Relaxed structures: K2Te3

In K2Te3, one K atom in 24 was replaced by Na, Rb or Cs. All runs used one cell of 60 atoms, in which the atoms and the lattice relaxed.

K2Te3 (Pnma), relaxed in HSE06:
{"group": "Pnma", "cell": {"a": 16.129, "b": 10.26, "c": 4.731}, "sites": [["K", "8d", 0.1223, 0.028, 0.213], ["Te", "4c", 0.0172, 0.25, 0.6686], ["Te", "4c", 0.1206, 0.75, 0.6911], ["Te", "4c", 0.2443, 0.25, 0.8211]]}

Na substituting for K in K2Te3 (Pnma), 1 in 24, relaxed in HSE06:
60
Lattice="0.0023 10.2194 0.0098 0.0373 0.0125 14.1869 16.0954 0.0039 0.048" pbc="T T T"
Te 3.926 7.668 0.862
Te 8.327 7.662 0.864
Te 9.986 2.606 0.96
K 14.08 0.247 1.086
K 14.104 4.804 1.08
K 6.073 0.294 1.363
K 6.1 4.831 1.391
Te 1.946 2.543 1.471
Te 0.237 7.645 1.583
Te 11.899 7.529 1.716
Te 15.818 2.541 3.216
Te 4.122 2.55 3.223
Na 10.065 5.41 3.413
Te 14.142 7.646 3.387
K 10.03 9.981 3.407
K 1.983 5.403 3.732
K 1.977 9.913 3.734
Te 6.139 7.649 3.793
Te 7.798 2.645 3.925
Te 12.155 2.695 3.881
Te 8.428 7.538 5.409
Te 9.995 2.634 5.647
Te 3.986 7.665 5.586
K 14.12 0.345 5.772
K 14.15 4.848 5.809
K 6.127 0.28 6.053
K 6.113 4.836 6.11
Te 1.965 2.555 6.182
Te 0.308 7.691 6.312
Te 12.012 7.703 6.279
Te 4.151 2.546 7.923
Te 15.845 2.569 7.944
K 10.044 5.414 8.115
Te 14.174 7.698 8.051
K 10.037 9.946 8.117
K 2.006 5.397 8.452
K 1.997 9.948 8.468
Te 12.197 2.569 8.63
Te 6.155 7.67 8.567
Te 7.793 2.558 8.677
Te 3.972 7.673 10.307
Te 8.368 7.677 10.28
Te 10.016 2.568 10.378
K 14.146 0.306 10.515
K 14.147 4.83 10.52
K 6.106 0.293 10.83
K 6.127 4.835 10.848
Te 1.974 2.561 10.933
Te 11.996 7.681 11.022
Te 0.296 7.675 11.056
Te 4.153 2.565 12.682
Te 15.845 2.563 12.679
Te 14.161 7.664 12.788
K 10.055 5.41 12.884
K 10.03 9.952 12.875
K 1.992 5.398 13.209
K 1.987 9.945 13.211
Te 6.16 7.679 13.322
Te 7.81 2.572 13.425
Te 12.2 2.552 13.388

Na substituting for K in K2Te3 (Pnma), 1 in 24, relaxed in PBEsol:
60
Lattice="0.0038 10.1493 0.0073 0.0389 0.0098 13.2948 16.0762 0.0063 0.0468" pbc="T T T"
Te 3.878 7.621 0.832
Te 8.257 7.602 0.858
K 14.047 0.277 1.124
Te 10.03 2.595 1.072
K 14.065 4.77 1.121
K 6.04 0.298 1.17
Te 1.99 2.53 1.201
K 6.046 4.782 1.181
Te 0.177 7.597 1.408
Te 11.828 7.497 1.561
Te 4.169 2.529 3.046
Te 15.879 2.53 3.083
Na 10.033 5.359 3.27
Te 14.079 7.604 3.324
K 10.059 9.901 3.314
K 2.01 5.379 3.384
Te 6.086 7.596 3.402
K 2.008 9.835 3.387
Te 7.863 2.624 3.627
Te 12.199 2.65 3.627
Te 8.358 7.493 5.137
Te 3.922 7.609 5.276
K 14.076 0.343 5.525
Te 10.033 2.609 5.483
K 6.103 0.283 5.577
Te 2.01 2.538 5.624
K 6.071 4.789 5.615
K 14.098 4.802 5.556
Te 0.218 7.64 5.848
Te 11.925 7.636 5.859
Te 4.204 2.529 7.453
Te 15.901 2.553 7.516
K 10.057 5.386 7.725
Te 14.094 7.644 7.719
K 10.056 9.868 7.728
K 2.031 5.376 7.8
K 2.028 9.867 7.812
Te 6.105 7.61 7.859
Te 7.854 2.539 8.082
Te 12.226 2.551 8.061
Te 3.911 7.624 9.677
Te 8.289 7.623 9.703
Te 10.05 2.547 9.914
K 6.068 0.299 10.04
K 14.099 0.32 9.969
K 14.101 4.788 9.967
Te 2.024 2.546 10.067
K 6.082 4.789 10.052
Te 0.227 7.626 10.297
Te 11.93 7.63 10.302
Te 4.205 2.548 11.911
Te 15.909 2.553 11.944
K 10.081 5.382 12.176
Te 14.103 7.613 12.159
K 10.074 9.87 12.192
K 2.031 5.379 12.258
Te 6.115 7.623 12.305
K 2.029 9.865 12.259
Te 12.246 2.545 12.507
Te 7.88 2.55 12.522

Na substituting for K in K2Te3 (Pnma), 1 in 24, relaxed in r2SCAN:
60
Lattice="-0.0001 10.1428 0.0085 0.0393 0.0109 14.0041 16.245 0.0001 0.0492" pbc="T T T"
Te 3.944 7.613 0.883
Te 8.388 7.6 0.88
Te 10.098 2.58 0.955
K 14.203 0.251 1.089
K 14.233 4.759 1.083
K 6.13 0.298 1.332
K 6.138 4.785 1.347
Te 1.982 2.526 1.442
Te 0.224 7.589 1.529
Te 11.983 7.467 1.659
Te 4.179 2.53 3.213
Te 15.983 2.518 3.206
Te 14.25 7.584 3.349
Na 10.129 5.346 3.37
K 10.13 9.894 3.383
K 2.002 5.37 3.667
Te 6.18 7.592 3.743
K 1.998 9.832 3.667
Te 7.89 2.629 3.842
Te 12.293 2.66 3.8
Te 8.492 7.484 5.376
Te 10.11 2.616 5.583
Te 3.999 7.608 5.55
K 14.25 0.34 5.718
K 14.277 4.798 5.753
K 6.194 0.282 5.964
K 6.162 4.792 6.014
Te 2.003 2.535 6.094
Te 0.29 7.633 6.2
Te 12.105 7.638 6.172
Te 4.212 2.524 7.852
Te 16.01 2.544 7.876
K 10.141 5.379 8.033
Te 14.288 7.637 7.963
K 10.128 9.863 8.025
K 2.029 5.364 8.324
K 2.019 9.864 8.34
Te 7.881 2.539 8.537
Te 12.329 2.546 8.488
Te 6.188 7.61 8.451
Te 3.984 7.615 10.208
Te 8.427 7.619 10.178
Te 10.127 2.545 10.256
K 14.274 0.309 10.4
K 14.275 4.781 10.402
K 6.161 0.298 10.675
K 6.176 4.79 10.69
Te 2.012 2.542 10.784
Te 12.09 7.621 10.849
Te 0.286 7.617 10.882
Te 16.011 2.54 12.549
Te 4.213 2.544 12.551
Te 14.278 7.602 12.632
K 10.154 5.374 12.731
K 10.131 9.866 12.729
K 2.018 5.367 13.02
K 2.01 9.861 13.023
Te 6.2 7.619 13.139
Te 12.336 2.532 13.179
Te 7.9 2.55 13.222

Rb substituting for K in K2Te3 (Pnma), 1 in 24, relaxed in HSE06:
60
Lattice="-0.0018 10.2785 -0.0082 -0.0135 -0.0104 14.2 16.1543 -0.0029 -0.0186" pbc="T T T"
Te 3.945 7.71 0.836
Te 8.343 7.718 0.753
Te 10.027 2.542 0.877
K 14.202 0.307 0.977
K 14.197 4.858 0.97
K 6.098 4.854 1.345
K 6.104 0.286 1.356
Te 12.059 7.763 1.43
Te 1.947 2.576 1.458
Te 0.292 7.716 1.557
Te 15.879 2.575 3.144
Te 4.129 2.574 3.206
Te 14.207 7.714 3.219
Rb 10.065 5.444 3.371
K 10.04 9.966 3.353
K 1.97 5.423 3.717
K 1.976 9.998 3.712
Te 6.115 7.714 3.842
Te 7.79 2.521 3.944
Te 12.207 2.501 3.898
Te 10.02 2.52 5.641
Te 3.922 7.705 5.569
Te 8.309 7.75 5.576
K 14.182 0.255 5.733
K 14.167 4.834 5.716
K 6.075 0.289 6.108
K 6.085 4.841 6.08
Te 1.94 2.566 6.198
Te 12.014 7.69 6.249
Te 0.263 7.693 6.289
Te 15.869 2.557 7.877
Te 4.115 2.57 7.954
Te 14.205 7.688 7.99
K 10.041 5.413 8.104
K 10.046 9.98 8.104
K 1.964 9.98 8.444
K 1.961 5.422 8.453
Te 12.194 2.558 8.616
Te 6.105 7.703 8.554
Te 7.791 2.564 8.664
Te 8.332 7.699 10.249
Te 3.925 7.701 10.307
Te 10.015 2.56 10.366
K 14.172 0.275 10.457
K 14.172 4.842 10.453
K 6.088 0.281 10.819
K 6.08 4.845 10.811
Te 1.938 2.564 10.921
Te 0.271 7.7 11.013
Te 12.021 7.696 10.965
Te 15.87 2.561 12.606
Te 4.116 2.562 12.673
Te 14.206 7.704 12.711
K 10.039 5.417 12.819
K 10.044 9.979 12.809
K 1.971 5.423 13.175
K 1.972 9.982 13.172
Te 12.195 2.564 13.333
Te 6.095 7.703 13.27
Te 7.786 2.559 13.385

Rb substituting for K in K2Te3 (Pnma), 1 in 24, relaxed in PBEsol (doubtful: it relaxed to a cell whose proportions differ from the given one's by over 8%):
60
Lattice="-0.0001 10.1716 -0.0034 -0.0142 -0.0044 13.1905 16.3037 -0.0001 -0.0178" pbc="T T T"
Te 3.947 7.627 0.826
Te 8.291 7.637 0.802
K 14.292 0.332 1.045
Te 10.173 2.513 1.023
K 14.284 4.774 1.042
K 6.119 0.318 1.124
K 6.117 4.768 1.118
Te 2.025 2.547 1.155
Te 12.147 7.676 1.299
Te 0.171 7.635 1.376
Te 4.201 2.548 3.023
Te 16.15 2.55 3.003
Te 14.285 7.634 3.208
K 2.029 5.4 3.324
Rb 10.184 5.432 3.257
K 10.176 9.828 3.252
K 2.032 9.862 3.322
Te 6.113 7.635 3.357
Te 7.985 2.498 3.574
Te 12.35 2.492 3.563
Te 3.93 7.629 5.216
Te 8.256 7.67 5.263
Te 10.172 2.505 5.429
K 14.261 4.76 5.441
K 6.088 0.324 5.531
K 14.276 0.302 5.455
K 6.11 4.763 5.517
Te 2.018 2.543 5.554
Te 0.152 7.617 5.763
Te 12.11 7.627 5.759
Te 4.186 2.546 7.432
Te 16.14 2.54 7.395
Te 14.288 7.621 7.624
K 2.02 5.401 7.725
K 10.178 5.399 7.653
Te 6.097 7.631 7.747
K 2.021 9.849 7.721
K 10.181 9.847 7.66
Te 7.99 2.542 7.959
Te 12.345 2.54 7.96
Te 3.928 7.623 9.632
Te 8.283 7.625 9.605
K 14.267 0.313 9.847
Te 10.168 2.541 9.824
K 14.268 4.766 9.844
K 6.107 0.318 9.915
Te 2.012 2.54 9.947
K 6.104 4.764 9.91
Te 0.157 7.622 10.149
Te 12.106 7.624 10.149
Te 4.186 2.539 11.816
Te 16.136 2.54 11.796
K 10.166 5.401 12.046
Te 14.287 7.633 12.009
K 10.166 9.846 12.036
K 2.021 5.4 12.113
Te 6.094 7.627 12.131
K 2.021 9.85 12.112
Te 7.98 2.537 12.352
Te 12.336 2.54 12.353

Rb substituting for K in K2Te3 (Pnma), 1 in 24, relaxed in r2SCAN:
60
Lattice="-0.0011 10.2034 -0.0071 -0.0149 -0.009 14.0255 16.3007 -0.0017 -0.0199" pbc="T T T"
Te 8.404 7.664 0.773
Te 10.134 2.524 0.88
Te 3.96 7.653 0.861
K 14.33 0.312 0.977
K 14.319 4.816 0.97
K 6.152 0.292 1.322
K 6.153 4.812 1.315
Te 1.981 2.556 1.428
Te 12.149 7.71 1.381
Te 0.281 7.659 1.512
Te 16.037 2.558 3.137
Te 4.185 2.556 3.202
Te 14.319 7.659 3.183
Rb 10.163 5.42 3.347
K 10.135 9.886 3.327
K 1.991 5.391 3.656
K 1.997 9.918 3.653
Te 12.336 2.482 3.814
Te 6.155 7.659 3.785
Te 7.876 2.502 3.861
Te 3.94 7.649 5.532
Te 8.369 7.697 5.539
Te 10.127 2.499 5.584
K 14.31 0.262 5.674
K 14.292 4.795 5.656
K 6.123 0.296 6.015
K 6.138 4.8 5.991
Te 1.973 2.549 6.108
Te 12.104 7.638 6.146
Te 0.255 7.636 6.183
Te 16.027 2.541 7.811
Te 4.169 2.553 7.891
Te 14.318 7.634 7.894
K 10.136 5.382 8.019
K 10.142 9.9 8.025
K 1.98 5.391 8.334
K 1.985 9.901 8.326
Te 6.143 7.649 8.44
Te 7.878 2.546 8.523
Te 12.322 2.541 8.474
Te 3.94 7.645 10.21
Te 8.392 7.643 10.156
K 14.297 0.281 10.34
Te 10.122 2.544 10.251
K 14.297 4.802 10.336
K 6.137 0.287 10.669
K 6.132 4.802 10.662
Te 1.971 2.545 10.773
Te 12.109 7.641 10.799
Te 0.261 7.644 10.854
Te 16.028 2.544 12.482
Te 4.171 2.544 12.552
Te 14.318 7.651 12.559
K 10.133 5.386 12.68
K 10.138 9.902 12.666
K 1.99 5.39 12.999
K 1.991 9.903 12.996
Te 12.321 2.546 13.135
Te 6.133 7.648 13.099
Te 7.871 2.542 13.188

Cs substituting for K in K2Te3 (Pnma), 1 in 24, relaxed in HSE06:
60
Lattice="-0.0044 10.3064 -0.0191 -0.0303 -0.0247 14.2315 16.1642 -0.007 -0.0391" pbc="T T T"
Te 8.331 7.753 0.694
Te 10.033 2.508 0.844
Te 3.946 7.735 0.828
K 14.242 0.332 0.938
K 14.23 4.881 0.917
K 6.099 4.874 1.328
Te 12.103 7.849 1.328
K 6.107 0.285 1.352
Te 1.945 2.592 1.458
Te 0.311 7.744 1.548
Te 15.887 2.59 3.123
Te 14.213 7.741 3.149
Te 4.131 2.588 3.202
K 10.028 9.958 3.334
Cs 10.095 5.473 3.377
K 1.959 5.433 3.717
K 1.977 10.037 3.706
Te 12.209 2.415 3.93
Te 6.107 7.742 3.868
Te 7.782 2.465 3.964
Te 3.897 7.721 5.572
Te 8.262 7.813 5.645
K 14.199 0.209 5.739
Te 10.013 2.463 5.66
K 14.161 4.824 5.701
K 6.048 0.29 6.14
K 6.068 4.84 6.077
Te 1.928 2.569 6.214
Te 0.252 7.69 6.29
Te 12.016 7.687 6.282
Te 15.865 2.547 7.868
Te 4.098 2.577 7.976
Te 14.221 7.683 7.994
K 10.032 5.409 8.122
K 10.043 9.993 8.123
K 1.947 9.995 8.446
K 1.941 5.428 8.464
Te 12.182 2.549 8.634
Te 6.077 7.718 8.561
Te 7.781 2.565 8.682
Te 3.896 7.713 10.318
Te 8.304 7.707 10.258
Te 10.004 2.556 10.385
K 14.174 4.843 10.448
K 14.174 0.259 10.46
K 6.073 0.273 10.832
K 6.056 4.85 10.813
Te 1.924 2.563 10.935
Te 0.274 7.708 11.019
Te 12.029 7.699 10.967
Te 15.868 2.557 12.601
Te 4.101 2.561 12.689
Te 14.222 7.72 12.701
K 10.03 5.417 12.824
K 10.038 9.991 12.796
K 1.969 5.432 13.182
K 1.968 9.999 13.176
Te 12.185 2.561 13.34
Te 6.057 7.719 13.26
Te 7.769 2.552 13.398

Cs substituting for K in K2Te3 (Pnma), 1 in 24, relaxed in PBEsol (doubtful: it relaxed to a cell whose proportions differ from the given one's by over 8%):
60
Lattice="0.0001 10.2124 -0.0086 -0.0319 -0.0116 13.238 16.265 0.0002 -0.0379" pbc="T T T"
Te 3.926 7.658 0.827
Te 8.272 7.679 0.755
K 14.288 0.34 1.004
Te 10.138 2.478 0.994
K 14.275 4.815 0.99
K 6.107 0.307 1.136
K 6.105 4.804 1.122
Te 2.012 2.564 1.172
Te 12.159 7.762 1.22
Te 0.21 7.672 1.389
Te 4.197 2.564 3.022
Te 16.087 2.571 2.982
Cs 10.163 5.473 3.247
Te 14.259 7.671 3.16
K 10.138 9.841 3.232
K 2.016 5.405 3.345
K 2.023 9.925 3.339
Te 6.097 7.672 3.389
Te 12.322 2.434 3.58
Te 7.933 2.453 3.596
Te 3.892 7.658 5.212
Te 8.2 7.744 5.33
K 14.251 0.269 5.448
Te 10.134 2.463 5.427
K 14.217 4.782 5.415
K 6.087 4.786 5.541
K 6.038 0.319 5.573
Te 1.995 2.554 5.587
Te 0.173 7.634 5.773
Te 12.086 7.652 5.793
Te 16.065 2.547 7.385
Te 4.162 2.561 7.46
Te 14.281 7.643 7.624
K 10.138 5.401 7.659
K 10.149 9.887 7.674
K 1.993 5.408 7.763
Te 6.052 7.665 7.783
K 1.995 9.895 7.755
Te 12.311 2.545 7.99
Te 7.94 2.55 7.986
Te 8.25 7.65 9.62
Te 3.877 7.647 9.664
K 14.231 0.298 9.849
Te 10.124 2.547 9.836
K 14.235 4.796 9.84
K 6.069 4.791 9.945
K 6.077 0.307 9.955
Te 1.984 2.548 9.993
Te 0.188 7.645 10.175
Te 12.078 7.648 10.169
Te 4.165 2.546 11.848
Te 16.061 2.549 11.806
Te 14.271 7.67 12.008
K 10.12 9.886 12.032
K 10.122 5.404 12.057
K 2.005 5.407 12.162
Te 6.04 7.657 12.163
K 2.004 9.897 12.158
Te 7.919 2.539 12.391
Te 12.291 2.545 12.395

Cs substituting for K in K2Te3 (Pnma), 1 in 24, relaxed in r2SCAN:
60
Lattice="-0.003 10.2346 -0.0159 -0.0314 -0.0205 14.0491 16.3077 -0.0047 -0.0395" pbc="T T T"
Te 8.386 7.704 0.714
Te 10.139 2.49 0.841
K 14.37 0.339 0.944
K 14.35 4.84 0.925
Te 3.955 7.678 0.856
K 6.152 0.29 1.315
K 6.154 4.834 1.299
Te 12.198 7.804 1.272
Te 1.981 2.571 1.436
Te 0.299 7.69 1.504
Te 16.042 2.575 3.117
Te 14.321 7.691 3.12
Te 4.191 2.57 3.195
Cs 10.19 5.461 3.349
K 10.12 9.878 3.307
K 1.997 9.959 3.647
K 1.984 5.402 3.656
Te 12.342 2.397 3.843
Te 6.145 7.689 3.81
Te 7.865 2.444 3.882
Te 3.911 7.667 5.531
Te 10.123 2.438 5.591
K 14.28 4.793 5.642
Te 8.313 7.766 5.612
K 14.329 0.223 5.68
K 6.083 0.3 6.04
K 6.122 4.8 5.984
Te 1.963 2.553 6.129
Te 0.245 7.639 6.177
Te 12.109 7.647 6.176
Te 16.021 2.538 7.798
Te 4.155 2.564 7.909
Te 14.338 7.638 7.901
K 10.126 5.382 8.028
K 10.14 9.919 8.043
K 1.961 5.401 8.344
K 1.967 9.921 8.326
Te 6.115 7.668 8.443
Te 7.868 2.548 8.536
Te 12.316 2.538 8.49
Te 3.91 7.66 10.221
Te 8.362 7.655 10.159
K 14.297 0.269 10.342
Te 10.113 2.544 10.255
K 14.297 4.809 10.332
K 6.119 0.281 10.674
K 6.107 4.811 10.659
Te 1.961 2.548 10.789
Te 12.114 7.651 10.796
Te 0.262 7.657 10.85
Te 16.024 2.544 12.471
Te 14.329 7.673 12.548
Te 4.161 2.545 12.561
K 10.126 9.92 12.642
K 10.121 5.39 12.679
K 1.985 5.4 13.004
K 1.987 9.925 12.996
Te 12.315 2.545 13.141
Te 6.087 7.669 13.085
Te 7.853 2.537 13.195
